Relaxed structures: Li4Mg

Biaxial strain was applied to Li4Mg in the (001) plane. Positive strain is tensile. The atoms and the rest of the lattice relaxed, so that the only stress is the imposed one.

Li4Mg (C2/m), -3% biaxial strain in the (001) plane, relaxed in PBEsol (VASP):
{"group": "C2/m", "cell": {"a": 13.545, "b": 4.783, "c": 3.043, "beta": 100.39}, "sites": [["Li", "4i", 0.0999, 0.5, 0.4822], ["Li", "4i", 0.2028, 0, 0.7653], ["Mg", "2a", 0, 0, 0]]}

Li4Mg (C2/m), -1.5% biaxial strain in the (001) plane, relaxed in PBEsol (VASP):
{"group": "C2/m", "cell": {"a": 13.755, "b": 4.857, "c": 3.005, "beta": 100.85}, "sites": [["Li", "4i", 0.0995, 0.5, 0.4846], ["Li", "4i", 0.2022, 0, 0.7622], ["Mg", "2a", 0, 0, 0]]}

Li4Mg (C2/m), +1.5% biaxial strain in the (001) plane, relaxed in PBEsol (VASP):
{"group": "C2/m", "cell": {"a": 14.174, "b": 5.005, "c": 2.963, "beta": 101.61}, "sites": [["Li", "4i", 0.0987, 0.5, 0.4858], ["Li", "4i", 0.2009, 0, 0.7577], ["Mg", "2a", 0, 0, 0]]}

Li4Mg (C2/m), +3% biaxial strain in the (001) plane, relaxed in PBEsol (VASP):
{"group": "C2/m", "cell": {"a": 14.334, "b": 5.079, "c": 2.955, "beta": 101.4}, "sites": [["Li", "4i", 0.0983, 0.5, 0.7099], ["Li", "4i", 0.2003, 0, 0.6454], ["Mg", "2a", 0, 0, 0]]}

Li4Mg (C2/m), +3% biaxial strain in the (001) plane, other dimensions held, relaxed in PBEsol (VASP):
{"group": "C2/m", "cell": {"a": 14.383, "b": 5.079, "c": 2.982, "beta": 101.52}, "sites": [["Li", "4i", 0.0983, 0.5, 0.4831], ["Li", "4i", 0.2003, 0, 0.7573], ["Mg", "2a", 0, 0, 0]]}
